Relaxed structures: HfSiO4

In HfSiO4, a fraction x of the Hf atoms was replaced by Zr. Every composition used one cell of 12 atoms with 2 of these sites, and the atoms and the lattice relaxed.

HfSiO4 (I41/amd), relaxed in PBE (CP2K):
{"group": "I4_1/amd", "origin": 2, "cell": {"a": 6.597, "c": 6.011}, "sites": [["Hf", "4b", 0, 0.25, 0.375], ["O", "16h", 0, 0.0654, 0.6927], ["Si", "4a", 0, 0.25, 0.875]]}
